Monoclinic Pd5Ag7 from first principles

The starting structure is a calculated one from the Alexandria database (agm005538280).

Our DFT code relaxed the cell in r2SCAN, with our DFT code's soft PAW datasets, plane waves to 500 eV, Gaussian smearing of 0.1 eV. That geometry also served for optPBE-vdW (VASP). A copy was also relaxed with PBEsol (our DFT code) and the machine-learned potential SevenNet-0.

Computing times, on virtual CPUs of a shared AMD EPYC server
Method | k-points | One run
r2SCAN (our DFT code) | 11×11×11 | 2.1 min on 6 CPUs
r2SCAN (VASP) | 11×11×11 | not given
PBEsol (our DFT code) | 11×11×11 | 3.1 min on 4 CPUs
optPBE-vdW (VASP) | 11×11×11 | not given
r2SCAN (our DFT code, second run) | 11×11×11 | 75 s on 6 CPUs
SevenNet-0 | n/a | under 1 s on 1 CPU
One run is the wall time to compute the 12-atom cell from scratch, at fixed geometry with those k-points, plus any analysis of its bands, orbitals and charges, which differs between methods.

optPBE-vdW is a nonlocal van der Waals functional whose exchange was fitted to molecular dimers. The density of states is a broadened average over interpolated bands, and can be 20% or more from the value at the Fermi level itself.

{"space_group": "C2/m (No. 12)", "abc_angstrom": [14.697, 2.841, 10.526], "angles": [90, 117.83, 90], "sites": [["Pd", "2a", 0, 0, 0], ["Pd", "4i", 0.1678, 0, 0.502], ["Pd", "4i", 0.3066, 0, 0.2532], ["Ag", "2d", 0, 0.5, 0.5], ["Ag", "4i", 0.029, 0, 0.7511], ["Ag", "4i", 0.6678, 0, 0.0036], ["Ag", "4i", 0.6397, 0, 0.2526]]}

Property | r2SCAN | PBEsol | SevenNet-0 | optPBE-vdW
Formation energy (eV/atom) | −0.072 | −0.042 | −0.045 | n/a
Volume per atom (Å³) | 16.19 | 15.69 | 16.89 | n/a
Bulk modulus (GPa) | n/a | n/a | 110 | n/a
Density of states within 0.4 eV of E_F (states/eV per atom) | 0.39 | 0.48 | n/a | 0.46
Highest phonon at Γ (cm⁻¹) | n/a | 203 | 180 | n/a

It has no band gap in r2SCAN.

At 0 K, PBEsol finds no imaginary vibration at the zone centre.